Hexagonal Sc2Co3Ir3B4 from first principles

This crystal was derived from ScIr3B2 (P6/mmm) by making a 1 + 1 superlattice of Ir and Co (0001) planes.

Method
VASP relaxed the cell in PBEsol, with PBE PAW potentials (B, Sc_sv, Co, Ir), a 520 eV cutoff, Gaussian smearing of 0.1 eV. That geometry also served for mBEEF (VASP). A copy was also relaxed with the machine-learned potential PET-OMat-S and r2SCAN (VASP).

Computing times, on virtual CPUs of a shared Intel Xeon server
Method | k-points | One run
PBEsol (VASP) | 7×7×5 | not given
mBEEF (VASP) | 7×7×5 | not given
r2SCAN (VASP) | 7×7×5 | not given
PET-OMat-S | n/a | under 1 s on 1 CPU
PBEsol+DMFT (w2dynamics) | 10×10×8 | 8.1 min on 8 CPUs
One run is the wall time to compute the 12-atom cell from scratch, at fixed geometry with those k-points, plus any analysis of its bands, orbitals and charges, which differs between methods. DMFT's k-points and times are for primitive cells, which can have fewer atoms, and one run covers its bands and all the iterations of its loop.

mBEEF is a meta-GGA that was fitted to molecules, solids and adsorption together. The density of states is a broadened average over interpolated bands, and can be 20% or more from the value at the Fermi level itself. The spins were started parallel, and another order may lie lower.

Structure
The crystal is hexagonal, P6/mmm (No. 191), with a = 5.269 Å, c = 5.743 Å. Its sites are B 4h (1/3, 2/3, 0.230); Sc 2e (0, 0, 0.251); Co 3f (0, 1/2, 0); Ir 3g (0, 1/2, 1/2).

Stability
At 0 K, PET-OMat-S finds no imaginary vibration in a supercell of 48 atoms.

Properties
Property | Method and value
Formation energy (eV/atom) | PBEsol gives −0.550, PET-OMat-S gives −0.533
Spin moment per atom (μB) | PBEsol gives 0.05, mBEEF gives 0.13, r2SCAN gives 0.15
Volume per atom (Å³) | PBEsol gives 11.51, PET-OMat-S gives 11.80
Bulk modulus (GPa) | PET-OMat-S gives 231
Density of states within 0.4 eV of E_F (states/eV per atom) | PBEsol gives 0.57, mBEEF gives 0.37, r2SCAN gives 0.40

It has no band gap in PBEsol. Dynamical mean-field theory (PBEsol+DMFT in w2dynamics; U = 7.3 eV and J = 0.88 eV on Co d) describes the paramagnet at 600 K. Such results depend on U and J. The paramagnet is a Fermi liquid. It has a mass enhancement of 1.3 and no large unscreened d moment.